Relaxed structures: Sc5InN6

Films of Sc5InN6 with (100) faces were cut to different thicknesses. Each has the bulk's composition, and bare surfaces. The in-plane lattice was held at the bulk's, and all atoms relaxed.

Sc5InN6 (C2/m), relaxed in r2SCAN (VASP):
{"group": "C2/m", "cell": {"a": 14.004, "b": 3.212, "c": 6.4, "beta": 103.22}, "sites": [["In", "2a", 0, 0, 0], ["N", "4i", 0, 0.5, 0.259], ["N", "4i", 0.167, 0, 0.5827], ["N", "4i", 0.1709, 0, 0.0862], ["Sc", "2c", 0, 0, 0.5], ["Sc", "4i", 0.1671, 0.5, 0.3341], ["Sc", "4i", 0.1672, 0.5, 0.8331]]}

Sc5InN6 (C2/m), relaxed in LDA (SIESTA):
{"group": "C2/m", "cell": {"a": 13.793, "b": 3.166, "c": 6.302, "beta": 103.21}, "sites": [["In", "2a", 0, 0, 0], ["N", "4i", 0, 0.5, 0.2616], ["N", "4i", 0.1671, 0, 0.5825], ["N", "4i", 0.1719, 0, 0.0868], ["Sc", "2c", 0, 0, 0.5], ["Sc", "4i", 0.1673, 0.5, 0.833], ["Sc", "4i", 0.1674, 0.5, 0.3344]]}

The (100) surface of Sc5InN6 (C2/m), 6.8 Å film, relaxed in r2SCAN (VASP):
12
Lattice="3.2123 0 0 0 6.3995 0 0 0 17.6389" pbc="T T F"
N 1.606 1.601 6.52
Sc 0 0 6.618
Sc 0 3.202 6.618
N 1.606 4.801 6.609
In 1.606 1.601 8.819
N 0 3.263 8.819
Sc 1.606 4.801 8.819
N 0 6.338 8.819
Sc 0 0 11.021
Sc 0 3.202 11.021
N 1.606 4.801 11.03
N 1.606 1.601 11.119

The (100) surface of Sc5InN6 (C2/m), 6.8 Å film, relaxed in PBEsol (GPAW):
12
Lattice="3.1843 0 0 0 6.3392 0 0 0 17.6389" pbc="T T F"
N 1.592 1.586 6.527
Sc 0 0.001 6.639
Sc 0 3.171 6.639
N 1.592 4.755 6.63
In 1.592 1.586 8.819
N 0 3.24 8.819
Sc 1.592 4.756 8.819
N 0 6.271 8.819
Sc 0 0.001 11
Sc 0 3.171 11
N 1.592 4.756 11.009
N 1.592 1.586 11.112

The (100) surface of Sc5InN6 (C2/m), 6.8 Å film, relaxed in LDA (SIESTA):
12
Lattice="3.1659 0 0 0 6.3021 0 0 0 17.6389" pbc="T T F"
N 1.583 1.577 6.536
N 1.583 4.728 6.646
Sc 0 0 6.651
Sc 0 3.153 6.651
In 1.583 1.577 8.819
N 0 3.229 8.819
Sc 1.583 4.728 8.819
N 0 6.227 8.819
Sc 0 0 10.988
Sc 0 3.153 10.988
N 1.583 4.728 10.993
N 1.583 1.577 11.103
